Relaxed structures: InAl2As3

In InAl2As3, every As atom was replaced by P or Sb. Each began in the structure of InAl2As3, and the atoms and the lattice relaxed within its symmetry.

InAl2As3 (Pmn21), relaxed in LDA (Quantum ESPRESSO):
{"group": "Pmn2_1", "cell": {"a": 4.073, "b": 12.252, "c": 5.748}, "sites": [["Al", "2a", 0, 0.0788, 0.0026], ["Al", "2a", 0, 0.76, 0.0002], ["As", "2a", 0, 0.2366, 0.2624], ["As", "2a", 0, 0.5928, 0.2259], ["As", "2a", 0, 0.9187, 0.2596], ["In", "2a", 0, 0.4096, 0.9993]]}

InAl2P3 (Pmn21), relaxed in r2SCAN (VASP):
{"group": "Pmn2_1", "cell": {"a": 3.963, "b": 11.938, "c": 5.598}, "sites": [["Al", "2a", 0, 0.0786, 0.0033], ["Al", "2a", 0, 0.761, 0.0004], ["In", "2a", 0, 0.4093, 0.9992], ["P", "2a", 0, 0.2354, 0.2635], ["P", "2a", 0, 0.5941, 0.2233], ["P", "2a", 0, 0.919, 0.2602]]}

InAl2P3 (Pmn21), relaxed in PBEsol (VASP):
{"group": "Pmn2_1", "cell": {"a": 3.959, "b": 11.911, "c": 5.59}, "sites": [["Al", "2a", 0, 0.0785, 0.003], ["Al", "2a", 0, 0.7606, 0.0003], ["In", "2a", 0, 0.4092, 0.9991], ["P", "2a", 0, 0.2358, 0.2631], ["P", "2a", 0, 0.5934, 0.2242], ["P", "2a", 0, 0.9189, 0.2603]]}

InAl2P3 (Pmn21), relaxed in LDA (Quantum ESPRESSO):
{"group": "Pmn2_1", "cell": {"a": 3.929, "b": 11.815, "c": 5.546}, "sites": [["Al", "2a", 0, 0.0786, 0.0027], ["Al", "2a", 0, 0.7604, 0.0002], ["In", "2a", 0, 0.4095, 0.9994], ["P", "2a", 0, 0.2361, 0.2629], ["P", "2a", 0, 0.5933, 0.2248], ["P", "2a", 0, 0.9188, 0.2601]]}

InAl2Sb3 (Pmn21), relaxed in r2SCAN (VASP):
{"group": "Pmn2_1", "cell": {"a": 4.456, "b": 13.399, "c": 6.291}, "sites": [["Al", "2a", 0, 0.0796, 0.0024], ["Al", "2a", 0, 0.7587, 0.0001], ["In", "2a", 0, 0.411, 0.999], ["Sb", "2a", 0, 0.2389, 0.2602], ["Sb", "2a", 0, 0.5917, 0.2299], ["Sb", "2a", 0, 0.9185, 0.2583]]}

InAl2Sb3 (Pmn21), relaxed in PBEsol (VASP):
{"group": "Pmn2_1", "cell": {"a": 4.443, "b": 13.351, "c": 6.266}, "sites": [["Al", "2a", 0, 0.0795, 0.0022], ["Al", "2a", 0, 0.7584, 0], ["In", "2a", 0, 0.411, 0.9991], ["Sb", "2a", 0, 0.2392, 0.2599], ["Sb", "2a", 0, 0.5911, 0.2305], ["Sb", "2a", 0, 0.9184, 0.2583]]}

InAl2Sb3 (Pmn21), relaxed in LDA (Quantum ESPRESSO):
{"group": "Pmn2_1", "cell": {"a": 4.395, "b": 13.203, "c": 6.198}, "sites": [["Al", "2a", 0, 0.0796, 0.0019], ["Al", "2a", 0, 0.7583, 0.9998], ["In", "2a", 0, 0.4111, 0.9995], ["Sb", "2a", 0, 0.2392, 0.2599], ["Sb", "2a", 0, 0.5911, 0.2307], ["Sb", "2a", 0, 0.9184, 0.2582]]}

InAl2P3 (Pmn21), held on the lattice of InAl2As3, relaxed in r2SCAN (VASP):
{"group": "Pmn2_1", "cell": {"a": 4.108, "b": 12.374, "c": 5.802}, "sites": [["Al", "2a", 0, 0.079, 0.0054], ["Al", "2a", 0, 0.7607, 0.0013], ["In", "2a", 0, 0.4096, 0.9959], ["P", "2a", 0, 0.2361, 0.2633], ["P", "2a", 0, 0.5941, 0.2244], ["P", "2a", 0, 0.919, 0.2597]]}

InAl2P3 (Pmn21), held on the lattice of InAl2As3, relaxed in PBEsol (VASP):
{"group": "Pmn2_1", "cell": {"a": 4.109, "b": 12.362, "c": 5.797}, "sites": [["Al", "2a", 0, 0.0791, 0.0049], ["Al", "2a", 0, 0.7604, 0.0011], ["In", "2a", 0, 0.4098, 0.9961], ["P", "2a", 0, 0.2367, 0.2628], ["P", "2a", 0, 0.5935, 0.2255], ["P", "2a", 0, 0.9189, 0.2596]]}

InAl2P3 (Pmn21), held on the lattice of InAl2As3, relaxed in LDA (Quantum ESPRESSO):
{"group": "Pmn2_1", "cell": {"a": 4.073, "b": 12.252, "c": 5.748}, "sites": [["Al", "2a", 0, 0.0793, 0.0046], ["Al", "2a", 0, 0.76, 0.001], ["In", "2a", 0, 0.4101, 0.9965], ["P", "2a", 0, 0.2371, 0.2624], ["P", "2a", 0, 0.5931, 0.2263], ["P", "2a", 0, 0.9188, 0.2593]]}
